Crystal record: HfCr2In (P4/mmm)

This crystal was derived from HfTi2In (P4/mmm) by replacing Ti by Zr, then replacing Zr by Cr.

Method
VASP relaxed the cell in r2SCAN, with PBE PAW potentials (Cr, In_d, Hf_pv), a 500 eV cutoff, Gaussian smearing of 0.1 eV. A copy was also relaxed with PBEsol (VASP) and the machine-learned potential PET-OMat-S.

Computing times, on virtual CPUs of a shared Intel Xeon server
Method | k-points | One run
r2SCAN (VASP) | 9×9×9 | not given
PBEsol (VASP) | 9×9×9 | not given
r2SCAN+SOC (VASP) | 9×9×9 | not given
SCAN (VASP) | 9×9×9 | not given
OFR2 (VASP) | 9×9×9 | not given
PET-OMat-S | n/a | under 1 s on 1 CPU
PBEsol+DMFT (w2dynamics) | 14×10×10 | 4.3 min on 8 CPUs
One run is the wall time to compute the 4-atom cell from scratch, at fixed geometry with those k-points, plus any analysis of its bands, orbitals and charges, which differs between methods. DMFT's k-points and times are for primitive cells, which can have fewer atoms, and one run covers its bands and all the iterations of its loop.

The cell's proportions changed by 39% as it relaxed. r2SCAN tends to overstate a metal's moments. Bulk HfCr2In was computed with parallel spins. At its relaxed geometry under PBEsol, the lower of two antiparallel starts ends about 45 meV per magnetic atom lower, so the moment, gap and stability given are not the ground state's. That test may not hold for r2SCAN, which finds much larger moments.

Properties
Property | Method and value
Formation energy (eV/atom) | r2SCAN gives 0.164, PBEsol gives 0.286, PET-OMat-S gives 0.248
Spin moment per atom (μB) | r2SCAN gives 1.25, PBEsol gives 1.11
Volume per atom (Å³) | r2SCAN gives 17.22, PBEsol gives 16.34, PET-OMat-S gives 16.90
Bulk modulus (GPa) | r2SCAN gives 109, PBEsol gives 122, PET-OMat-S gives 105

It has no band gap in r2SCAN, and the states at the Fermi level are mainly Cr d and Hf d. Dynamical mean-field theory (PBEsol+DMFT in w2dynamics; U = 4.5 eV and J = 0.7 eV on Cr d) describes the paramagnet at 600 K. Such results depend on U and J. The paramagnet is a bad metal, in which d electrons of Cr scatter too strongly to form quasiparticles, so it has no mass enhancement. It has unscreened d moments of up to 2.8 μB.

Stability
At 0 K, PBEsol finds no imaginary vibration at the zone centre. In r2SCAN it is unstable against its elements.

Structure
data_HfCr2In
_symmetry_space_group_name_H-M 'P4/mmm'
_symmetry_Int_Tables_number 123
_cell_length_a 4.581
_cell_length_b 4.581
_cell_length_c 3.281
_cell_angle_alpha 90
_cell_angle_beta 90
_cell_angle_gamma 90
loop_
_atom_site_label
_atom_site_fract_x
_atom_site_fract_y
_atom_site_fract_z
Cr1 0 0.5 0.5
In1 0.5 0.5 0
Hf1 0 0 0